Relaxed structures: BaZrO3

In BaZrO3, one Ba atom in 8 was replaced by Sr or Y. All runs used one cell of 40 atoms, in which the atoms and the lattice relaxed.

BaZrO3 (I4/mcm), relaxed in r2SCAN+D3(BJ):
{"group": "I4/mcm", "cell": {"a": 5.928, "c": 8.391}, "sites": [["Ba", "4b", 0, 0.5, 0.25], ["O", "4a", 0, 0, 0.25], ["O", "8h", 0.2397, 0.2603, 0], ["Zr", "4c", 0, 0, 0]]}

Sr substituting for Ba in BaZrO3 (I4/mcm), 1 in 8, relaxed in r2SCAN:
{"group": "I-4m2", "cell": {"a": 8.376, "c": 16.827}, "sites": [["Ba", "2a", 0, 0, 0], ["Ba", "2c", 0, 0.5, 0.25], ["Ba", "2d", 0, 0.5, 0.75], ["Ba", "4e", 0, 0, 0.2499], ["Ba", "4f", 0, 0.5, 0.0007], ["O", "8g", 0.2468, 0.2468, 0.5], ["O", "8h", 0.2477, 0.2523, 0.75], ["O", "8i", 0, 0.2224, 0.6224], ["O", "8i", 0, 0.2297, 0.124], ["O", "8i", 0, 0.272, 0.3739], ["O", "8i", 0, 0.2727, 0.8758], ["Sr", "2b", 0, 0, 0.5], ["Zr", "16j", 0.249, 0.2491, 0.6246]]}

Sr substituting for Ba in BaZrO3 (I4/mcm), 1 in 8, relaxed in PBEsol:
{"group": "I-4m2", "cell": {"a": 8.311, "c": 16.758}, "sites": [["Ba", "2a", 0, 0, 0], ["Ba", "2c", 0, 0.5, 0.25], ["Ba", "2d", 0, 0.5, 0.75], ["Ba", "4e", 0, 0, 0.2499], ["Ba", "4f", 0, 0.5, 0.0008], ["O", "8g", 0.2472, 0.2472, 0.5], ["O", "8h", 0.2471, 0.2529, 0.75], ["O", "8i", 0, 0.2136, 0.6219], ["O", "8i", 0, 0.2218, 0.1241], ["O", "8i", 0, 0.2806, 0.3735], ["O", "8i", 0, 0.2808, 0.8758], ["Sr", "2b", 0, 0, 0.5], ["Zr", "16j", 0.2489, 0.2491, 0.6246]]}

Sr substituting for Ba in BaZrO3 (I4/mcm), 1 in 8, relaxed in r2SCAN+D3(BJ):
{"group": "I-4m2", "cell": {"a": 8.35, "c": 16.786}, "sites": [["Ba", "2a", 0, 0, 0], ["Ba", "2c", 0, 0.5, 0.25], ["Ba", "2d", 0, 0.5, 0.75], ["Ba", "4e", 0, 0, 0.2499], ["Ba", "4f", 0, 0.5, 0.0007], ["O", "8g", 0.2468, 0.2468, 0.5], ["O", "8h", 0.2475, 0.2525, 0.75], ["O", "8i", 0, 0.221, 0.6223], ["O", "8i", 0, 0.2286, 0.124], ["O", "8i", 0, 0.2732, 0.3738], ["O", "8i", 0, 0.2738, 0.8759], ["Sr", "2b", 0, 0, 0.5], ["Zr", "16j", 0.2489, 0.2491, 0.6246]]}

Sr substituting for Ba in BaZrO3 (I4/mcm), 1 in 8, relaxed in HISS:
{"group": "I-4m2", "cell": {"a": 8.332, "c": 16.722}, "sites": [["Ba", "2a", 0, 0, 0], ["Ba", "2c", 0, 0.5, 0.25], ["Ba", "2d", 0, 0.5, 0.75], ["Ba", "4e", 0, 0, 0.2499], ["Ba", "4f", 0, 0.5, 0.0006], ["O", "8g", 0.247, 0.247, 0.5], ["O", "8h", 0.248, 0.252, 0.75], ["O", "8i", 0, 0.2253, 0.6227], ["O", "8i", 0, 0.2318, 0.1241], ["O", "8i", 0, 0.2696, 0.3741], ["O", "8i", 0, 0.2704, 0.8758], ["Sr", "2b", 0, 0, 0.5], ["Zr", "16j", 0.2491, 0.2491, 0.6246]]}

Sr substituting for Ba in BaZrO3 (I4/mcm), 1 in 8, relaxed in HSE06:
{"group": "I-4m2", "cell": {"a": 8.351, "c": 16.771}, "sites": [["Ba", "2a", 0, 0, 0], ["Ba", "2c", 0, 0.5, 0.25], ["Ba", "2d", 0, 0.5, 0.75], ["Ba", "4e", 0, 0, 0.2499], ["Ba", "4f", 0, 0.5, 0.0006], ["O", "8g", 0.247, 0.247, 0.5], ["O", "8h", 0.2479, 0.2521, 0.75], ["O", "8i", 0, 0.2233, 0.6227], ["O", "8i", 0, 0.23, 0.1241], ["O", "8i", 0, 0.2715, 0.374], ["O", "8i", 0, 0.2723, 0.8758], ["Sr", "2b", 0, 0, 0.5], ["Zr", "16j", 0.249, 0.2491, 0.6246]]}

Y substituting for Ba in BaZrO3 (I4/mcm), 1 in 8, relaxed in r2SCAN (doubtful: the result may have an error that comes from the set-up or the analysis):
40
Lattice="5.9145 -5.9145 0 5.9235 5.9235 -0.0287 -5.9396 -0.0251 8.4384" pbc="T T T"
Zr 5.923 -5.896 0.011
Zr 2.968 -2.94 0.011
Zr 8.856 -2.948 0.006
O 10.25 -1.314 0.023
Zr 5.915 -0.007 0.006
O 7.55 1.386 0.023
O 4.576 1.628 -0.014
O 7.303 4.355 0.059
O 4.692 -4.172 0.196
O 3.143 -2.966 2.123
Ba 8.77 -0.093 2.084
Ba 2.968 0.019 2.054
O 5.921 0.047 2.091
O -0.017 0.194 2.123
Ba 5.868 2.919 2.061
O 2.996 2.972 2.091
Y 5.451 -3.412 2.396
O 4.717 -1.796 4.038
O 1.153 1.768 4.038
O 4.309 -4.554 4.083
O 1.311 -4.288 4.223
Zr 2.892 -2.96 4.246
O -1.339 -1.638 4.223
O 1.665 -1.284 4.173
Zr -0.012 -0.057 4.246
Zr 5.889 -0.046 4.182
O 4.218 1.269 4.193
Zr 2.903 2.94 4.182
O 1.667 4.633 4.263
O 3.009 -2.924 6.295
Ba -2.972 -0.006 6.332
O 5.821 -0.012 6.314
O 0.024 0.06 6.295
Ba -0.016 2.95 6.348
O 2.937 2.872 6.314
Ba -0.049 -2.997 6.393
Ba 2.934 -0.015 6.379
O -1.636 -1.336 8.349
O -4.302 1.33 8.349
O 1.37 -1.579 8.374

Y substituting for Ba in BaZrO3 (I4/mcm), 1 in 8, relaxed in PBEsol (doubtful: the result may have an error that comes from the set-up or the analysis):
40
Lattice="5.8747 -5.8747 0 5.8805 5.8805 -0.0285 -5.898 -0.0233 8.3957" pbc="T T T"
Zr 5.883 -5.856 0.012
Zr 2.948 -2.921 0.012
Zr 8.798 -2.93 0.005
O 10.149 -1.278 0.024
Zr 5.874 -0.006 0.005
O 7.525 1.345 0.024
O 4.575 1.647 -0.016
O 7.223 4.294 0.06
O 4.693 -4.11 0.204
Ba 2.946 0.017 2.04
O 3.118 -2.938 2.113
Ba 8.701 -0.102 2.073
O 5.879 0.053 2.081
O -0.009 0.189 2.113
Ba 5.823 2.894 2.05
O 2.982 2.95 2.081
Y 5.409 -3.394 2.386
O 4.705 -1.808 4.016
O 1.121 1.776 4.016
O 4.257 -4.547 4.054
O 1.277 -4.237 4.206
Zr 2.871 -2.939 4.224
O -1.309 -1.652 4.206
O 1.68 -1.248 4.155
Zr -0.01 -0.058 4.224
Zr 5.843 -0.047 4.164
O 4.162 1.233 4.172
Zr 2.882 2.914 4.164
O 1.675 4.621 4.246
O 2.999 -2.901 6.264
Ba -2.949 -0.003 6.295
Ba 2.909 -0.02 6.35
O 5.772 -0.012 6.283
O 0.027 0.07 6.264
O 2.917 2.843 6.283
Ba -0.016 2.93 6.313
Ba -0.049 -2.978 6.365
O 1.335 -1.594 8.329
O -1.655 -1.295 8.295
O -4.241 1.291 8.295

Y substituting for Ba in BaZrO3 (I4/mcm), 1 in 8, relaxed in r2SCAN+D3(BJ) (doubtful: the result may have an error that comes from the set-up or the analysis):
40
Lattice="5.8968 -5.8968 0 5.903 5.903 -0.0258 -5.9184 -0.0216 8.4172" pbc="T T T"
Zr 5.906 -5.877 0.011
Zr 2.959 -2.931 0.011
Zr 8.828 -2.94 0.009
O 10.207 -1.305 0.026
Zr 5.896 -0.009 0.009
O 7.531 1.371 0.026
O 4.567 1.627 -0.011
O 7.271 4.331 0.061
O 4.687 -4.15 0.196
Ba 2.959 0.019 2.049
O 3.134 -2.955 2.117
Ba 8.747 -0.09 2.084
O 5.899 0.038 2.088
O -0.015 0.194 2.117
Ba 5.852 2.912 2.061
O 2.978 2.96 2.088
Y 5.448 -3.388 2.385
O 4.707 -1.794 4.029
O 1.146 1.767 4.029
O 4.294 -4.543 4.073
O 1.305 -4.271 4.211
Zr 2.887 -2.95 4.235
O -1.332 -1.635 4.211
O 1.664 -1.276 4.16
Zr -0.01 -0.053 4.235
Zr 5.871 -0.045 4.175
O 4.202 1.262 4.184
Zr 2.895 2.931 4.175
O 1.665 4.622 4.256
O 2.999 -2.913 6.282
Ba -2.959 -0.002 6.314
O 5.8 -0.012 6.301
O 0.027 0.06 6.282
Ba -0.015 2.942 6.335
O 2.928 2.86 6.301
Ba -0.045 -2.984 6.374
Ba 2.925 -0.015 6.362
O -1.638 -1.322 8.326
O -4.279 1.319 8.326
O 1.353 -1.587 8.362

Y substituting for Ba in BaZrO3 (I4/mcm), 1 in 8, relaxed in HSE06 (doubtful: the result may have an error that comes from the set-up or the analysis):
40
Lattice="5.8988 -5.8988 0 5.9075 5.9075 -0.0298 -5.9245 -0.0258 8.412" pbc="T T T"
Zr 2.96 -2.929 0.011
Zr 8.835 -2.937 0.004
O 10.232 -1.32 0.022
Zr 0.011 0.019 0.011
Zr 5.902 -0.005 0.004
O 7.52 1.393 0.022
O 4.555 1.614 -0.016
O 7.292 4.351 0.056
O 4.666 -4.174 0.197
Ba 2.962 0.021 2.042
Ba 5.845 2.904 2.046
O 3.131 -2.958 2.118
Ba 8.74 -0.099 2.072
O 5.905 0.046 2.084
O -0.018 0.19 2.118
O 2.987 2.965 2.084
Y 5.423 -3.417 2.394
O 4.706 -1.792 4.026
O 1.149 1.765 4.026
O 4.3 -4.54 4.065
O 1.309 -4.275 4.211
Zr 2.881 -2.951 4.233
O -1.334 -1.632 4.211
O 1.665 -1.276 4.161
Zr -0.01 -0.06 4.233
Zr 5.874 -0.046 4.168
O 4.209 1.268 4.175
Zr 2.895 2.933 4.168
O 1.668 4.626 4.247
O 2.999 -2.919 6.272
Ba -2.965 -0.007 6.319
O 5.804 -0.014 6.293
O 0.021 0.058 6.272
Ba -0.017 2.941 6.327
O 2.927 2.863 6.293
Ba -0.049 -2.99 6.385
Ba 2.928 -0.013 6.366
O 1.379 -1.562 8.341
O -1.621 -1.344 8.323
O -4.301 1.337 8.323
